Magnetic moments of Be8NiZn4 (I4/mmm)

The starting structure is that of Be12Mn (I4/mmm), with Mn replaced by Ni, and the Be on one of its sites replaced by Zn.

VASP relaxed the atoms and the lattice in PBE, with PBE PAW potentials (Be, Ni_pv, Zn), a 520 eV cutoff, Gaussian smearing of 0.1 eV and 7×7×7 k-points along the computed cell's own vectors. The spins are collinear and spin–orbit coupling is left out, so no moment has an orbital part. An atom's moment is the part within a sphere round it, so the atoms' moments needn't add up to the cell's.

Computing times, on virtual CPUs of a shared server
Method | k-points | Work | Runs | Total CPU time
PBE (VASP) | 7×7×7 | 1 cell of 13 atoms, relaxed | 7 | 3.6 h
A total includes any relaxation, mostly from another method's geometry, and further runs for band edges, spin states, other properties or references, whose cells and meshes can differ.

A machine-learned potential finds that the relaxed structure, once disturbed, distorts and gains about 24 meV per atom or more. The PBE formation energy is against the pure elements, each relaxed by the same method, and has no fitted corrections. In a test on known compounds, such values lay typically 0.05 eV per atom from measured enthalpies, and over 0.18 in one case of ten.

The crystal is tetragonal (I4/mmm). Its 13-atom cell in fractional coordinates:
a, b, c = 5.94, 5.94, 5.94 Å; α, β, γ = 98.4°, 98.4°, 135.06°
Be 0 0 0.5
Be 0.5 0.5 0.5
Be 0 0.5 0
Be 0.5 0 0
Be 0.3247 0 0.3247
Be 0.6753 0 0.6753
Be 0 0.6753 0.6753
Be 0 0.3247 0.3247
Ni 0 0 0
Zn 0.2637 0.5 0.7637
Zn 0.7363 0.5 0.2363
Zn 0.5 0.7363 0.2363
Zn 0.5 0.2637 0.7637

Spin moments in μB, in the same order of atoms:
PBE: 0.00 0.00 0.00 0.00 0.00 0.00 0.00 0.00 0.00 0.00 0.00 0.00 0.00

Net spin moment of the 13-atom cell: PBE gives 0.00 μB
Formation energy: PBE gives 0.150 eV/atom
Volume: PBE gives 10.52 Å³ per atom

In PBE the state given has no atom with a moment of 0.1 μB or more, and no gap or one of under 0.1 eV. Its spins started with sizes of 1.5 μB on Ni. The crystal was first relaxed from a start with parallel spins, and two other patterns of signs were then tried at that geometry. Both ended with much the same moments as the first. An order that wasn't tried may lie lower. The relaxation kept the symmetry of the atoms and their starting spins. Any distortions of under 0.02 Å were then averaged out.

As the formation energy is positive, the crystal is unstable against its elements in this method.